Relaxed structures from a DFT study of As on Si's site in HfSiO4 (I41/amd)

They can include metastable forms and reference structures, such as a clean host or a free molecule. Learned potentials proposed many of the starting structures, and made any amorphous part.

A periodic cell (AsHf16O64Si15, charge +1), relaxed in r2SCAN:
96
Lattice="6.5812 -6.5812 5.9708 6.5812 6.5812 5.9708 -6.5812 -6.5812 5.9708" pbc="T T T"
O -1.211 -1.631 2.647
O 1.212 -1.63 2.648
Si 0 -1.64 3.735
Hf 3.354 1.643 3.739
O 3.292 -2.86 4.145
O 3.298 -0.424 4.148
O 0.001 -2.859 4.809
O -0.001 -0.415 4.809
Hf 0 -4.936 5.224
Si 3.293 -1.644 5.225
O -4.522 -4.937 5.642
O -2.077 -4.936 5.64
O 2.079 -4.937 5.638
O 4.523 -4.936 5.641
O 2.083 1.646 5.643
O 4.518 1.646 5.641
O 2.076 -1.645 6.304
O 4.513 -1.641 6.303
Si -3.296 -4.936 6.714
Si 3.296 -4.936 6.714
Hf 0 -1.656 6.713
Hf 6.583 -1.581 6.708
Si 3.297 1.645 6.723
Hf 6.583 4.871 6.709
O 0.001 -6.151 7.126
O 6.579 -6.169 7.074
O 0.001 -3.722 7.126
O 6.584 -3.702 7.077
O 6.581 0.438 7.133
O 6.582 2.853 7.135
O -3.303 -6.149 7.8
O 3.305 -6.148 7.801
O -3.306 -3.725 7.802
O 3.305 -3.726 7.803
O 3.3 0.43 7.801
O 3.3 2.86 7.801
Hf -3.289 -8.229 8.211
Hf 3.289 -8.229 8.213
Si 0 -4.936 8.199
As 6.582 -4.937 8.212
Hf 3.288 -1.644 8.21
Si 6.582 1.645 8.221
O -1.216 -8.218 8.619
O 1.216 -8.218 8.619
O -1.215 -1.656 8.62
O 1.216 -1.655 8.62
O 5.369 -1.659 8.619
O 7.794 -1.658 8.619
O -1.208 -4.936 9.286
O 1.208 -4.936 9.286
O 5.347 -4.937 9.346
O 7.816 -4.942 9.347
O 5.367 1.644 9.294
O 7.796 1.644 9.294
Si 0 -8.22 9.697
Hf 3.226 -4.937 9.714
Si 0 -1.652 9.698
Si 6.581 -1.651 9.706
Hf 3.301 1.645 9.708
Hf 9.861 1.646 9.704
O 3.29 -9.442 10.116
O 3.286 -7.005 10.118
O 3.286 -2.867 10.117
O 9.877 -2.867 10.117
O 3.29 -0.431 10.115
O 9.875 -0.431 10.116
O 0 -9.436 10.776
O 0 -7 10.778
O 0 -2.873 10.779
O 6.582 -2.878 10.778
O 0 -0.437 10.777
O 6.581 -0.434 10.782
Hf 0.001 -11.517 11.111
Si 3.289 -8.225 11.195
Hf 0.002 -4.937 11.196
Si 3.289 -1.647 11.195
Si 9.874 -1.648 11.196
Hf 6.581 -4.938 11.281
O 2.064 -4.936 11.613
O 4.5 -4.936 11.615
O 2.069 -8.222 12.272
O 4.506 -8.227 12.275
O 2.07 -1.651 12.273
O 11.094 -1.652 12.274
O 4.506 -1.648 12.275
O 8.658 -1.647 12.276
Si 3.285 -4.937 12.694
Hf 6.581 -1.636 12.685
O 6.582 -6.154 13.109
O 6.582 -3.718 13.109
O 3.282 -6.152 13.772
O 3.282 -3.72 13.771
Hf 3.293 -8.224 14.178
Si 6.581 -4.936 14.18
O 5.365 -4.936 15.253
O 7.799 -4.936 15.252

A periodic cell (AsHf16O64Si15, charge -1), relaxed in r2SCAN:
96
Lattice="6.5812 -6.5812 5.9708 6.5812 6.5812 5.9708 -6.5812 -6.5812 5.9708" pbc="T T T"
O 1.184 -1.621 2.599
O -1.243 -1.645 2.666
Si -0.005 -1.617 3.712
Hf 3.298 1.691 3.805
O 3.243 -2.824 4.111
O 3.276 -0.404 4.163
O 0.006 -2.838 4.796
O 0.055 -0.402 4.796
Hf -0.014 -4.921 5.224
Si 3.293 -1.634 5.22
O 4.426 -4.799 5.548
O -4.531 -4.99 5.652
O -2.096 -4.943 5.654
O 2.039 -4.927 5.654
O 4.535 1.646 5.663
O 2.105 1.597 5.768
O 4.518 -1.665 6.291
O 2.091 -1.647 6.308
Hf 6.539 4.927 6.639
Si -3.318 -4.929 6.736
Si 3.289 -4.923 6.699
Hf 6.591 -1.731 6.737
Hf 0.012 -1.636 6.688
O 6.091 -6.262 6.79
Si 3.347 1.628 6.775
O -0.01 -6.144 7.131
O 6.615 -3.808 7.093
O -0.006 -3.718 7.117
O 6.57 2.83 7.121
O 6.589 0.389 7.151
O 3.312 -6.161 7.757
O -3.323 -6.119 7.85
O -3.287 -3.692 7.783
O 3.319 -3.732 7.807
O 3.368 0.405 7.838
O 3.32 2.848 7.844
Hf -3.318 -8.201 8.209
Hf 3.289 -8.235 8.208
As 6.872 -5.235 8.216
Si 0.019 -4.927 8.212
Hf 3.307 -1.663 8.211
Si 6.573 1.624 8.208
O -1.231 -8.216 8.64
O 1.209 -8.226 8.623
O -1.203 -1.672 8.576
O 1.24 -1.728 8.578
O 5.378 -1.68 8.615
O 7.807 -1.666 8.664
O 5.445 -4.958 9.331
O -1.187 -4.928 9.298
O 1.253 -4.945 9.27
O 5.364 1.65 9.303
O 7.79 1.656 9.288
O 7.905 -4.447 9.621
Si 0.02 -1.704 9.643
Si -0.004 -8.235 9.709
Hf 3.37 -4.943 9.687
Si 6.57 -1.645 9.722
Hf 3.281 1.634 9.732
Hf 9.851 1.674 9.69
O 3.266 -9.449 10.139
O 3.281 -7.012 10.104
O 3.309 -2.872 10.131
O 9.965 -2.819 10.105
O 3.294 -0.445 10.111
O 9.878 -0.399 10.137
O 0.061 -0.463 10.65
O -0.003 -9.456 10.778
O 0.01 -7.025 10.79
O -0.003 -2.893 10.754
O 6.573 -0.394 10.766
O 6.45 -2.781 10.876
Hf -0.066 -11.567 11.176
Si 3.283 -8.218 11.195
Hf 0.03 -4.967 11.197
Hf 6.627 -4.867 11.217
Si 3.28 -1.646 11.199
Si 9.86 -1.633 11.196
O 2.087 -4.946 11.602
O 4.519 -4.935 11.617
O 2.077 -8.218 12.288
O 4.514 -8.199 12.252
O 11.047 -1.742 12.285
O 2.052 -1.632 12.258
O 4.471 -1.594 12.309
O 8.627 -1.649 12.256
Si 3.297 -4.933 12.684
Hf 6.553 -1.624 12.702
O 6.59 -6.164 13.114
O 6.58 -3.71 13.127
O 3.288 -6.146 13.769
O 3.283 -3.705 13.753
Hf 3.299 -8.224 14.184
Si 6.59 -4.945 14.182
O 5.355 -4.94 15.237
O 7.811 -4.941 15.246

A periodic cell (AsHf16O64Si15, charge -3), relaxed in r2SCAN:
96
Lattice="6.5812 -6.5812 5.9708 6.5812 6.5812 5.9708 -6.5812 -6.5812 5.9708" pbc="T T T"
O 1.215 -1.673 2.604
O -1.219 -1.631 2.642
Si 0.01 -1.597 3.695
Hf 3.344 1.709 3.813
O 3.271 -2.829 4.131
O 3.29 -0.404 4.172
O -0.017 -2.833 4.782
O 0.053 -0.418 4.808
Si 3.303 -1.632 5.227
Hf -0.125 -4.911 5.255
O -4.537 -4.956 5.47
O 4.417 -4.838 5.56
O -2.199 -4.945 5.68
O 2.009 -4.924 5.667
O 2.098 1.596 5.732
O 4.538 1.644 5.677
O 4.524 -1.666 6.298
O 2.092 -1.646 6.296
Hf 6.567 4.938 6.634
O 6.282 -6.274 6.715
Si 3.269 -4.921 6.708
Hf 6.6 -1.805 6.747
Hf 0.008 -1.625 6.674
Si -3.565 -4.981 6.829
Si 3.319 1.63 6.762
O -0.03 -6.152 7.147
O 6.673 -3.808 7.072
O -0.035 -3.722 7.112
O 6.564 2.82 7.126
O 6.581 0.375 7.161
O -3.05 -6.202 7.846
O 3.314 -6.16 7.758
O -3.195 -3.679 7.797
O 3.294 -3.712 7.788
O 3.347 0.403 7.82
O 3.322 2.865 7.814
As 7.387 -5.308 8.078
Hf -3.274 -8.2 8.218
Hf 3.311 -8.215 8.213
Si 0.01 -4.925 8.217
Hf 3.31 -1.67 8.213
Si 6.566 1.613 8.213
O -1.205 -8.255 8.632
O 1.227 -8.226 8.62
O 1.244 -1.758 8.553
O -1.198 -1.696 8.565
O 5.377 -1.681 8.627
O 7.816 -1.649 8.664
O -1.167 -4.899 9.334
O 1.24 -4.935 9.266
O 5.348 1.65 9.305
O 7.768 1.656 9.304
O 5.306 -4.776 9.487
O 8 -4.352 9.578
Si 0.029 -1.72 9.619
Si 0.014 -8.235 9.703
Hf 3.423 -4.927 9.731
Si 6.58 -1.624 9.716
Hf 3.267 1.646 9.74
Hf 9.821 1.668 9.708
O 3.297 -9.425 10.106
O 3.286 -7.011 10.113
O 3.251 -2.856 10.14
O 10.03 -2.801 10.132
O 3.316 -0.448 10.094
O 9.876 -0.394 10.147
O 0.07 -0.45 10.564
O -0.012 -9.454 10.763
O 0.014 -7.023 10.775
O 0.018 -2.882 10.763
O 6.556 -0.375 10.765
O 6.515 -2.748 10.873
Hf -0.062 -11.571 11.143
Hf 6.563 -4.858 11.069
Si 3.293 -8.222 11.192
Hf 0.039 -4.974 11.199
Si 3.293 -1.634 11.197
Si 9.884 -1.615 11.207
O 2.062 -4.951 11.638
O 4.502 -4.957 11.724
O 2.082 -8.249 12.275
O 4.515 -8.183 12.251
O 4.496 -1.663 12.286
O 11.075 -1.691 12.289
O 2.077 -1.574 12.266
O 8.649 -1.637 12.261
Si 3.258 -4.948 12.73
Hf 6.568 -1.64 12.695
O 6.57 -6.187 13.107
O 6.562 -3.709 13.081
O 3.233 -6.164 13.804
O 3.233 -3.711 13.781
Si 6.56 -4.943 14.134
Hf 3.31 -8.258 14.184
O 5.327 -4.927 15.205
O 7.794 -4.911 15.173

A periodic cell (AsHf16O64Si15, charge -2, atomic moments summing to 0.7 μB), relaxed in r2SCAN:
96
Lattice="6.5812 -6.5812 5.9708 6.5812 6.5812 5.9708 -6.5812 -6.5812 5.9708" pbc="T T T"
O 1.2 -1.614 2.599
O -1.231 -1.65 2.652
Si 0 -1.603 3.702
Hf 3.325 1.691 3.813
O 3.257 -2.827 4.122
O 3.282 -0.406 4.159
O 0.007 -2.836 4.782
O 0.053 -0.412 4.804
Hf -0.043 -4.913 5.231
Si 3.297 -1.631 5.222
O -4.512 -4.983 5.564
O 4.431 -4.831 5.551
O -2.119 -4.929 5.657
O 2.037 -4.926 5.659
O 2.1 1.59 5.745
O 4.539 1.646 5.665
O 4.52 -1.657 6.289
O 2.092 -1.645 6.302
Hf 6.551 4.936 6.633
Si 3.292 -4.924 6.706
Hf 6.592 -1.76 6.734
Hf 0.013 -1.627 6.676
O 6.198 -6.267 6.77
Si -3.378 -4.952 6.75
Si 3.332 1.628 6.762
O -0.014 -6.145 7.132
O 6.621 -3.793 7.078
O -0.009 -3.717 7.111
O 6.574 2.831 7.123
O 6.587 0.384 7.154
O -3.161 -6.163 7.83
O 3.322 -6.163 7.755
O -3.257 -3.697 7.786
O 3.318 -3.72 7.793
O 3.36 0.408 7.829
O 3.319 2.855 7.825
As 7.216 -5.258 8.099
Hf -3.294 -8.205 8.21
Hf 3.301 -8.223 8.209
Si 0.024 -4.924 8.212
Hf 3.312 -1.668 8.21
Si 6.572 1.621 8.206
O -1.218 -8.229 8.634
O 1.219 -8.221 8.619
O -1.202 -1.688 8.568
O 1.242 -1.73 8.568
O 5.378 -1.669 8.618
O 7.812 -1.664 8.662
O -1.177 -4.912 9.308
O 1.248 -4.94 9.269
O 5.36 1.653 9.298
O 7.783 1.655 9.294
O 5.374 -4.875 9.442
O 7.938 -4.421 9.611
Si 0.022 -1.709 9.631
Si 0.006 -8.234 9.703
Hf 3.443 -4.935 9.711
Si 6.574 -1.634 9.717
Hf 3.279 1.641 9.728
Hf 9.843 1.669 9.702
O 3.277 -9.44 10.121
O 3.288 -7.014 10.108
O 3.286 -2.86 10.129
O 9.987 -2.817 10.113
O 3.31 -0.443 10.105
O 9.877 -0.402 10.137
O 0.053 -0.456 10.613
O -0.004 -9.457 10.762
O 0.011 -7.025 10.783
O 0.007 -2.888 10.754
O 6.571 -0.381 10.762
O 6.48 -2.761 10.874
Hf 6.574 -4.865 11.143
Hf -0.061 -11.567 11.163
Si 3.289 -8.222 11.192
Hf 0.044 -4.969 11.19
Si 3.289 -1.641 11.196
Si 9.871 -1.63 11.198
O 2.069 -4.949 11.628
O 4.505 -4.933 11.692
O 2.082 -8.232 12.281
O 4.515 -8.2 12.251
O 11.061 -1.719 12.281
O 2.064 -1.609 12.258
O 4.484 -1.633 12.298
O 8.639 -1.643 12.256
Si 3.266 -4.938 12.713
Hf 6.563 -1.631 12.695
O 6.576 -6.173 13.109
O 6.577 -3.704 13.109
O 3.258 -6.156 13.791
O 3.248 -3.708 13.776
Hf 3.302 -8.238 14.181
Si 6.578 -4.941 14.157
O 5.344 -4.932 15.221
O 7.803 -4.933 15.215

A periodic cell (AsHf16O64Si15, atomic moments summing to 0.8 μB), relaxed in r2SCAN:
96
Lattice="6.5812 -6.5812 5.9708 6.5812 6.5812 5.9708 -6.5812 -6.5812 5.9708" pbc="T T T"
O 1.19 -1.588 2.613
O -1.233 -1.656 2.657
Si -0.007 -1.621 3.721
Hf 3.346 1.667 3.784
O 3.255 -2.84 4.123
O 3.287 -0.411 4.159
O 0.01 -2.843 4.799
O 0.035 -0.397 4.796
Hf -0.009 -4.927 5.225
Si 3.293 -1.64 5.223
O 2.053 -4.932 5.648
O 4.464 -4.865 5.577
O -4.539 -4.971 5.653
O -2.093 -4.947 5.651
O 2.099 1.628 5.721
O 4.537 1.644 5.658
O 4.517 -1.66 6.295
O 2.084 -1.644 6.307
Si -3.315 -4.929 6.728
Si 3.293 -4.931 6.704
Hf 6.586 -1.67 6.728
Hf 0.007 -1.645 6.699
Hf 6.559 4.88 6.666
Si 3.333 1.637 6.756
O 6.239 -6.238 6.892
O -0.003 -6.146 7.128
O 6.583 -3.773 7.082
O -0.001 -3.716 7.12
O 6.589 0.401 7.144
O 6.581 2.832 7.129
O 3.318 -6.157 7.776
O -3.35 -6.126 7.837
O -3.28 -3.704 7.792
O 3.313 -3.729 7.802
O 3.342 0.414 7.822
O 3.316 2.856 7.829
Hf -3.303 -8.213 8.21
Hf 3.287 -8.232 8.208
As 6.763 -5.119 8.211
Si 0.022 -4.929 8.204
Hf 3.302 -1.656 8.21
Si 6.574 1.623 8.216
O -1.229 -8.213 8.634
O 1.212 -8.223 8.623
O -1.21 -1.67 8.592
O 1.231 -1.698 8.598
O 5.374 -1.669 8.618
O 7.802 -1.672 8.644
O -1.187 -4.936 9.29
O 1.244 -4.943 9.277
O 5.417 -4.936 9.339
O 5.362 1.646 9.301
O 7.792 1.65 9.292
O 7.883 -4.593 9.527
Si -0.003 -8.23 9.705
Hf 3.314 -4.941 9.692
Si 0.008 -1.688 9.664
Si 6.576 -1.648 9.716
Hf 3.29 1.638 9.72
Hf 9.854 1.659 9.696
O 3.271 -9.45 10.133
O 3.284 -7.01 10.107
O 3.305 -2.872 10.126
O 9.925 -2.844 10.115
O 3.289 -0.439 10.113
O 9.872 -0.414 10.123
O 0.019 -0.455 10.7
O -0.001 -9.451 10.778
O 0.008 -7.018 10.789
O 0.001 -2.893 10.762
O 6.51 -2.819 10.844
O 6.577 -0.408 10.772
Hf -0.041 -11.54 11.137
Si 3.286 -8.221 11.196
Hf 0.024 -4.962 11.195
Si 3.286 -1.647 11.197
Si 9.865 -1.638 11.195
Hf 6.604 -4.895 11.254
O 2.081 -4.943 11.603
O 4.514 -4.936 11.613
O 2.074 -8.221 12.284
O 4.514 -8.206 12.258
O 11.071 -1.699 12.276
O 2.056 -1.643 12.262
O 4.486 -1.609 12.297
O 8.641 -1.646 12.268
Si 3.294 -4.933 12.686
Hf 6.568 -1.626 12.696
O 6.588 -6.161 13.112
O 6.578 -3.709 13.124
O 3.286 -6.148 13.768
O 3.278 -3.708 13.757
Hf 3.297 -8.224 14.184
Si 6.587 -4.941 14.181
O 5.354 -4.934 15.238
O 7.806 -4.942 15.25

A periodic cell (AsHf16O64Si15, charge -2, atomic moments summing to 0.6 μB), relaxed in r2SCAN:
96
Lattice="6.5812 -6.5812 5.9708 6.5812 6.5812 5.9708 -6.5812 -6.5812 5.9708" pbc="T T T"
O 1.206 -1.678 2.608
O -1.235 -1.659 2.657
Si 0.002 -1.59 3.706
Hf 3.308 1.688 3.81
O 3.26 -2.831 4.119
O 3.269 -0.41 4.16
O 0 -2.832 4.789
O 0.043 -0.419 4.838
Hf -0.03 -4.908 5.225
Si 3.29 -1.635 5.222
O 4.416 -4.824 5.544
O -4.514 -4.978 5.605
O -2.106 -4.936 5.662
O 2.031 -4.927 5.659
O 4.536 1.644 5.664
O 2.102 1.588 5.77
O 2.089 -1.651 6.307
O 4.512 -1.652 6.29
Hf 6.54 4.92 6.637
Si -3.35 -4.941 6.745
Si 3.286 -4.925 6.703
Hf 6.585 -1.787 6.734
Hf 0.008 -1.629 6.685
O 6.11 -6.28 6.786
Si 3.343 1.625 6.774
O -0.01 -6.144 7.133
O 6.54 -3.783 7.062
O -0.009 -3.717 7.116
O 6.568 2.825 7.12
O 6.583 0.385 7.153
O 3.318 -6.163 7.755
O -3.242 -6.146 7.84
O -3.274 -3.701 7.792
O 3.313 -3.724 7.795
O 3.366 0.405 7.839
O 3.322 2.851 7.837
Hf -3.305 -8.212 8.211
Hf 3.3 -8.228 8.209
As 7.053 -5.38 8.199
Si 0.027 -4.926 8.214
Hf 3.311 -1.667 8.211
Si 6.571 1.618 8.207
O -1.223 -8.217 8.632
O 1.217 -8.217 8.616
O -1.206 -1.677 8.582
O 1.239 -1.725 8.578
O 5.369 -1.668 8.626
O 7.808 -1.672 8.666
O -1.179 -4.923 9.303
O 1.258 -4.938 9.268
O 5.361 1.653 9.304
O 7.788 1.656 9.289
O 5.419 -4.88 9.37
O 7.926 -4.458 9.629
Si 0.021 -1.701 9.644
Si 0.004 -8.227 9.7
Hf 3.436 -4.938 9.693
Si 6.57 -1.639 9.719
Hf 3.275 1.638 9.734
Hf 9.85 1.667 9.697
O 3.274 -9.443 10.128
O 3.296 -7.015 10.108
O 3.294 -2.865 10.132
O 9.971 -2.822 10.11
O 3.298 -0.443 10.113
O 9.874 -0.405 10.137
O 0.063 -0.459 10.645
O -0.002 -9.454 10.75
O 0.012 -7.02 10.777
O 0 -2.891 10.756
O 6.571 -0.384 10.763
O 6.472 -2.768 10.878
Hf -0.065 -11.552 11.211
Si 3.286 -8.222 11.196
Hf 0.041 -4.976 11.197
Hf 6.607 -4.868 11.174
Si 3.281 -1.644 11.199
Si 9.863 -1.636 11.196
O 2.08 -4.948 11.618
O 4.516 -4.937 11.65
O 2.078 -8.234 12.283
O 4.508 -8.208 12.262
O 11.05 -1.744 12.282
O 2.057 -1.622 12.263
O 4.477 -1.616 12.302
O 8.633 -1.646 12.256
Si 3.286 -4.941 12.696
Hf 6.559 -1.626 12.695
O 6.579 -6.167 13.124
O 6.577 -3.705 13.123
O 3.276 -6.155 13.779
O 3.278 -3.712 13.763
Hf 3.293 -8.236 14.182
Si 6.584 -4.94 14.18
O 5.349 -4.935 15.239
O 7.811 -4.933 15.235

A periodic cell (AsHf42O168Si41, charge +1), relaxed in r2SCAN:
252
Lattice="-13.1625 0 5.9708 -6.5812 -13.1625 0 3.2906 3.2906 14.927" pbc="T T T"
O -4.513 -8.221 0.332
Si -3.289 -4.936 0.745
O -6.585 -12.757 1.103
O -6.584 -10.278 1.103
O -9.859 -12.728 1.83
O -3.293 -6.152 1.825
O -3.286 -3.719 1.826
As -6.583 -11.517 2.238
Si -6.58 -4.913 2.245
Hf -3.293 -1.649 2.241
O -7.794 -8.239 2.648
O -5.37 -8.238 2.648
O -1.21 -1.632 2.649
O -5.363 -1.637 2.655
O -11.968 -11.516 3.318
O -7.797 -4.93 3.32
O -5.363 -4.929 3.32
O -7.821 -11.517 3.375
Hf -9.947 -11.516 3.74
Si -6.582 -8.232 3.737
Hf -9.872 -4.936 3.732
Hf -3.29 -4.935 3.734
Si -6.581 -1.642 3.733
O -9.877 -9.449 4.146
O -9.868 -7.015 4.142
O -3.296 -7.014 4.14
O -9.87 -2.862 4.145
O -3.284 -2.856 4.142
O -3.294 -0.423 4.146
O -13.168 -9.453 4.81
O -6.581 -9.46 4.811
O -13.164 -7.023 4.81
O -6.582 -7.015 4.813
O -6.581 -2.859 4.812
O -6.584 -0.425 4.813
O 0.001 -0.413 4.812
Hf -13.184 -11.521 5.234
Si -9.873 -8.229 5.225
Hf -13.162 -4.961 5.215
Hf -6.582 -4.932 5.225
Si -9.873 -1.646 5.224
Si -3.289 -1.642 5.226
Hf -6.581 -11.518 5.318
O -17.693 -11.517 5.637
O -15.252 -11.519 5.638
O -11.099 -11.517 5.638
O -8.665 -11.515 5.641
O -11.091 -4.941 5.637
O -8.656 -4.938 5.636
O -4.507 -4.933 5.634
O -2.074 -4.933 5.633
O -15.243 -8.235 6.307
O -11.09 -8.23 6.303
O -8.654 -8.232 6.302
O -4.511 -8.232 6.3
O -11.092 -1.652 6.304
O -8.659 -1.64 6.307
O -4.506 -1.643 6.303
O -2.07 -1.639 6.303
Si -16.469 -11.518 6.714
Si -9.88 -11.516 6.722
Hf -13.163 -8.234 6.717
Hf -6.583 -8.214 6.723
Si -9.873 -4.939 6.716
Si -3.29 -4.933 6.714
Hf -13.16 -1.723 6.71
Hf -6.58 -1.649 6.717
O -13.163 -10.305 7.13
O -6.579 -10.304 7.148
O -13.165 -6.167 7.129
O -6.581 -6.15 7.129
O -13.162 -3.743 7.133
O -6.582 -3.72 7.128
O -6.581 0.427 7.131
O 0.004 0.433 7.148
O -16.472 -10.306 7.801
O -9.873 -10.299 7.799
O -9.872 -6.154 7.796
O -3.292 -6.15 7.79
O -9.876 -3.721 7.795
O -3.289 -3.717 7.795
O -9.89 0.433 7.801
O -3.293 0.43 7.798
Si -13.144 -11.52 8.209
Hf -16.45 -8.222 8.209
Hf -9.874 -8.225 8.211
Hf -3.29 -8.225 8.198
Si -13.163 -4.96 8.215
Si -6.582 -4.934 8.21
Hf -9.866 -1.652 8.21
Hf -3.29 -1.643 8.21
Si 0.005 1.646 8.236
O -14.38 -8.236 8.623
O -11.948 -8.232 8.622
O -7.797 -8.226 8.621
O -5.366 -8.226 8.62
O -11.95 -1.634 8.619
O -7.797 -1.642 8.623
O -5.365 -1.644 8.621
O -1.213 -1.644 8.621
O -18.507 -11.518 9.345
O -14.361 -11.519 9.289
O -11.936 -11.517 9.292
O -14.38 -4.944 9.29
O -11.946 -4.944 9.291
O -7.798 -4.934 9.288
O -5.365 -4.934 9.288
O -1.215 1.645 9.301
O 1.226 1.645 9.301
Hf -16.379 -11.518 9.712
Si -13.163 -8.232 9.703
Si -6.582 -8.226 9.702
Hf -9.87 -4.937 9.703
Hf -3.291 -4.928 9.696
Si -13.161 -1.64 9.709
Si -6.579 -1.643 9.703
Si 0.002 -1.645 9.704
Hf -3.285 1.648 9.706
O -16.449 -9.449 10.116
O -9.87 -9.441 10.116
O -9.873 -7.009 10.115
O -3.293 -7.005 10.101
O -9.876 -2.858 10.112
O -3.289 -2.856 10.113
O -9.865 -0.425 10.117
O -3.287 -0.424 10.114
O -13.161 -9.448 10.783
O -6.581 -9.442 10.783
O -13.164 -7.014 10.781
O -6.582 -7.01 10.782
O -13.162 -2.857 10.784
O -6.58 -2.859 10.783
O -6.578 -0.425 10.782
O 0.004 -0.429 10.784
Si -16.455 -8.228 11.193
Si -9.875 -8.224 11.194
Si -3.295 -8.226 11.165
Hf -13.161 -4.94 11.196
Hf -6.581 -4.932 11.193
Si -9.871 -1.644 11.196
Si -3.288 -1.64 11.194
Hf -6.558 1.644 11.206
Hf 0.006 1.644 11.205
O -17.658 -11.52 11.612
O -15.224 -11.519 11.608
O -11.088 -4.934 11.607
O -8.654 -4.935 11.606
O -4.507 -4.928 11.605
O -2.074 -4.929 11.605
O 2.08 1.638 11.61
O -4.496 1.65 11.611
O -2.066 1.652 11.613
O -15.239 -8.227 12.272
O -11.089 -8.225 12.276
O -8.658 -8.224 12.275
O -4.507 -8.226 12.256
O -11.089 -1.64 12.274
O -8.654 -1.645 12.275
O -4.504 -1.637 12.275
O -2.073 -1.639 12.275
Hf -13.163 -8.227 12.687
Hf -6.595 -8.224 12.681
Si -9.871 -4.934 12.686
Si -3.291 -4.924 12.682
Hf -13.161 -1.658 12.695
Hf -6.58 -1.646 12.688
Hf 0.001 -1.647 12.687
Si -9.86 1.643 12.691
Si -3.281 1.655 12.691
O -13.155 -10.302 13.102
O -6.572 -10.297 13.105
O -13.163 -6.153 13.098
O -6.575 -6.154 13.101
O -13.162 -3.722 13.1
O -6.579 -3.719 13.1
O -6.573 0.429 13.101
O 0.004 0.43 13.104
O -16.446 -10.302 13.765
O -9.866 -10.293 13.771
O -9.87 -6.15 13.766
O -3.292 -6.141 13.761
O -9.871 -3.719 13.766
O -3.289 -3.707 13.767
O -9.863 0.427 13.769
O -3.284 0.439 13.769
Hf -3.296 -8.226 14.086
Hf -9.876 -8.221 14.179
Si -13.163 -4.939 14.18
Si -6.579 -4.935 14.179
Hf -9.868 -1.649 14.181
Hf -3.289 -1.622 14.172
Si -6.575 1.645 14.183
Si 0.005 1.646 14.183
O -14.381 -8.227 14.589
O -11.947 -8.225 14.594
O -7.793 -8.225 14.591
O -5.35 -8.225 14.593
O -11.944 -1.646 14.593
O -7.793 -1.646 14.593
O -5.359 -1.643 14.594
O -1.216 -1.642 14.593
O -14.379 -4.936 15.259
O -11.947 -4.937 15.259
O -7.793 -4.94 15.262
O -5.36 -4.93 15.259
O -7.792 1.643 15.261
O -5.36 1.647 15.263
O 1.224 1.639 15.262
O -1.209 1.653 15.265
Si -13.166 -8.227 15.67
Si -6.577 -8.226 15.667
Hf -9.873 -4.934 15.669
Hf -3.291 -4.859 15.664
Si -6.577 -1.645 15.673
Hf -9.862 1.638 15.673
Hf -3.288 1.655 15.675
O -16.454 -9.447 16.074
O -9.877 -9.439 16.086
O -9.877 -7.007 16.085
O -9.869 -2.866 16.084
O -3.289 -2.84 16.089
O -9.869 -0.434 16.087
O -3.287 -0.415 16.087
O -13.167 -9.442 16.753
O -13.169 -7.012 16.753
O -6.57 -7.015 16.757
O -13.162 -2.861 16.754
O -6.575 -2.863 16.752
O -6.58 -0.43 16.755
Si -9.893 -8.223 17.16
Hf -13.163 -4.935 17.163
Hf -6.586 -4.931 17.166
Si -9.87 -1.651 17.165
Hf -6.576 1.643 17.166
O -11.09 -4.942 17.577
O -8.656 -4.945 17.579
O -8.651 1.638 17.578
O -4.506 1.65 17.581
O -15.246 -8.227 18.227
O -11.1 -8.226 18.247
O -11.086 -1.653 18.246
O -8.655 -1.655 18.245
Hf -13.163 -8.227 18.65
Si -9.875 -4.947 18.655
Si -9.867 1.634 18.657
O -13.172 -6.157 19.073
O -13.163 -3.721 19.071
O -6.588 2.865 19.074
O -9.867 0.416 19.74
O -9.87 2.852 19.734
Si -13.166 -4.937 20.15
O -11.943 -1.648 20.564
